Relaxed structures: HfTi2N3

One point defect at a time was put into HfTi2N3: N vacancy (next to 3 Hf and 3 Ti); Ti-on-Hf antisite. The perfect cell has 24 atoms. Its lattice was held, and the atoms relaxed.

A neutral N vacancy (next to 3 Hf and 3 Ti) in HfTi2N3 (P-3m1), 24-atom cell, relaxed in PBEsol (Quantum ESPRESSO):
{"group": "P3m1", "cell": {"a": 6.119, "c": 7.423}, "sites": [["Hf", "1a", 0, 0, 0.4978], ["Hf", "3d", 0.5008, 0.0016, 0.5014], ["N", "1a", 0, 0, 0.0015], ["N", "1c", "2/3", "1/3", 0.6751], ["N", "3d", 0.0019, 0.5009, 0.0014], ["N", "3d", 0.166, 0.3319, 0.6784], ["N", "3d", 0.3338, 0.1669, 0.3227], ["Ti", "1b", "1/3", "2/3", 0.8453], ["Ti", "1c", "2/3", "1/3", 0.1589], ["Ti", "3d", 0.1606, 0.3213, 0.1539], ["Ti", "3d", 0.335, 0.1675, 0.8415]]}

A neutral Ti-on-Hf antisite in HfTi2N3 (P-3m1), 24-atom cell, relaxed in PBEsol (Quantum ESPRESSO):
{"group": "P-3m1", "cell": {"a": 6.119, "c": 7.423}, "sites": [["Hf", "3f", 0, 0.5, 0.5], ["N", "1a", 0, 0, 0], ["N", "2d", "1/3", "2/3", 0.3229], ["N", "3e", 0, 0.5, 0], ["N", "6i", 0.1645, 0.3291, 0.6737], ["Ti", "1b", 0, 0, 0.5], ["Ti", "2d", "1/3", "2/3", 0.8447], ["Ti", "6i", 0.1635, 0.327, 0.1603]]}
